Relaxed structures: MgCd3STe3

In MgCd3STe3, every Mg atom was replaced by Zn or Sn. Each began in the structure of MgCd3STe3, and the atoms and the lattice relaxed within its symmetry.

MgCd3STe3 (P3m1), relaxed in PBEsol (GPAW):
{"group": "P3m1", "cell": {"a": 4.444, "c": 14.493}, "sites": [["Cd", "1a", 0, 0, 0.7562], ["Cd", "1c", "2/3", "1/3", 0.0216], ["Cd", "1c", "2/3", "1/3", 0.4924], ["Mg", "1a", 0, 0, 0.2278], ["S", "1c", "2/3", "1/3", 0.1954], ["Te", "1a", 0, 0, 0.4213], ["Te", "1a", 0, 0, 0.9496], ["Te", "1c", "2/3", "1/3", 0.6857]]}

MgCd3STe3 (P3m1), relaxed in N12 (VASP):
{"group": "P3m1", "cell": {"a": 4.459, "c": 14.584}, "sites": [["Cd", "1a", 0, 0, 0.7561], ["Cd", "1c", "2/3", "1/3", 0.0223], ["Cd", "1c", "2/3", "1/3", 0.4917], ["Mg", "1a", 0, 0, 0.229], ["S", "1c", "2/3", "1/3", 0.1956], ["Te", "1a", 0, 0, 0.4202], ["Te", "1a", 0, 0, 0.9499], ["Te", "1c", "2/3", "1/3", 0.6852]]}

ZnCd3STe3 (P3m1), unstable to distortion according to a learned potential, relaxed in PBEsol (GPAW):
{"group": "P3m1", "cell": {"a": 4.377, "c": 14.494}, "sites": [["Cd", "1a", 0, 0, 0.7574], ["Cd", "1c", "2/3", "1/3", 0.0251], ["Cd", "1c", "2/3", "1/3", 0.49], ["S", "1c", "2/3", "1/3", 0.1983], ["Te", "1a", 0, 0, 0.4148], ["Te", "1a", 0, 0, 0.9486], ["Te", "1c", "2/3", "1/3", 0.6815], ["Zn", "1a", 0, 0, 0.2342]]}

ZnCd3STe3 (P3m1), unstable to distortion according to a learned potential, relaxed in r2SCAN (VASP):
{"group": "P3m1", "cell": {"a": 4.431, "c": 14.682}, "sites": [["Cd", "1a", 0, 0, 0.7573], ["Cd", "1c", "2/3", "1/3", 0.0253], ["Cd", "1c", "2/3", "1/3", 0.4897], ["S", "1c", "2/3", "1/3", 0.1982], ["Te", "1a", 0, 0, 0.4145], ["Te", "1a", 0, 0, 0.9486], ["Te", "1c", "2/3", "1/3", 0.6811], ["Zn", "1a", 0, 0, 0.2354]]}

ZnCd3STe3 (P3m1), unstable to distortion according to a learned potential, relaxed in N12 (VASP):
{"group": "P3m1", "cell": {"a": 4.414, "c": 14.555}, "sites": [["Cd", "1a", 0, 0, 0.7568], ["Cd", "1c", "2/3", "1/3", 0.0245], ["Cd", "1c", "2/3", "1/3", 0.4899], ["S", "1c", "2/3", "1/3", 0.1975], ["Te", "1a", 0, 0, 0.4152], ["Te", "1a", 0, 0, 0.9488], ["Te", "1c", "2/3", "1/3", 0.6819], ["Zn", "1a", 0, 0, 0.2352]]}

SnCd3STe3 (P3m1), unstable to distortion according to a learned potential, relaxed in r2SCAN (VASP):
{"group": "P3m1", "cell": {"a": 4.719, "c": 14.098}, "sites": [["Cd", "1a", 0, 0, 0.7525], ["Cd", "1c", "2/3", "1/3", 0.0213], ["Cd", "1c", "2/3", "1/3", 0.4871], ["S", "1c", "2/3", "1/3", 0.2034], ["Sn", "1a", 0, 0, 0.2136], ["Te", "1a", 0, 0, 0.4263], ["Te", "1a", 0, 0, 0.9556], ["Te", "1c", "2/3", "1/3", 0.69]]}

SnCd3STe3 (P3m1), unstable to distortion according to a learned potential, relaxed in N12 (VASP):
{"group": "P3m1", "cell": {"a": 4.687, "c": 14.051}, "sites": [["Cd", "1a", 0, 0, 0.7531], ["Cd", "1c", "2/3", "1/3", 0.0207], ["Cd", "1c", "2/3", "1/3", 0.4881], ["S", "1c", "2/3", "1/3", 0.2012], ["Sn", "1a", 0, 0, 0.2134], ["Te", "1a", 0, 0, 0.4268], ["Te", "1a", 0, 0, 0.956], ["Te", "1c", "2/3", "1/3", 0.6905]]}
